Computed properties of Zn2HgTe3 (P1)

Zn2HgTe3 was built from HgS (P3221) by replacing 66.7% of the Hg by Zn in an ordered pattern, then replacing S by Te.

How was it computed?
HSE06: hybrid DFT (our DFT code), gave the structure
r2SCAN: meta-GGA DFT (our DFT code), relaxed for itself
PET-OMat-S: machine-learned potential, relaxed for itself

Computing times, on virtual CPUs of a shared AMD EPYC server
Method | k-points | One run
HSE06 (our DFT code) | 6×4×3 | 1.9 min on 6 CPUs
r2SCAN (our DFT code) | 6×4×3 | 2 min on 2 CPUs
r2SCAN+rVV10 (our DFT code) | 6×4×3 | 96 s on 4 CPUs
PET-OMat-S | n/a | under 1 s on 1 CPU
One run is the wall time to compute the 12-atom cell from scratch, at fixed geometry with those k-points, plus any analysis of its bands, orbitals and charges, which differs between methods.

Spin-orbit coupling is left out of the properties listed below, though the crystal holds Hg and Te.

Where are the atoms?
The crystal is triclinic (P1). Its primitive cell in extended XYZ format, in Å:
12
Lattice="-2.2272 3.7764 -0.0217 -6.6984 -3.786 0.0158 4.4689 -0.0542 9.9125" pbc="T T T"
Te -6.764 0.073 1.734
Te -2.356 -0.098 1.577
Te -1.023 1.76 8.113
Te -3.433 -1.913 8.268
Te -5.476 -1.902 5.04
Te -1.203 -1.896 5.024
Zn 2.236 -0.027 6.634
Zn -2.446 -0.056 6.584
Zn -3.284 -2.002 3.356
Zn 1.133 1.873 9.861
Hg -0.957 1.573 3.314
Hg -0.935 -1.603 9.864

What does the calculation predict?
Band gap (eV): HSE06 gives 0.67, r2SCAN gives 0.50
Formation energy (eV/atom): HSE06 gives −0.353, r2SCAN gives −0.302, PET-OMat-S gives −0.244
Volume per atom (Å³): HSE06 gives 27.85, r2SCAN gives 27.80, PET-OMat-S gives 28.65
Bulk modulus (GPa): PET-OMat-S gives 37

In HSE06 the gap is indirect. Local-orbital LDA in the program CP2K disagrees on the band gap, giving 0.00 eV. LDA in the program VASP disagrees on the band gap, giving 0.00 eV. The hybrid DD-r2SCANH in our DFT code has no result, as it needs a permittivity, and no sound one was reached.

What is known of its stability?
At 0 K, PET-OMat-S finds no imaginary vibration in a supercell of 24 atoms.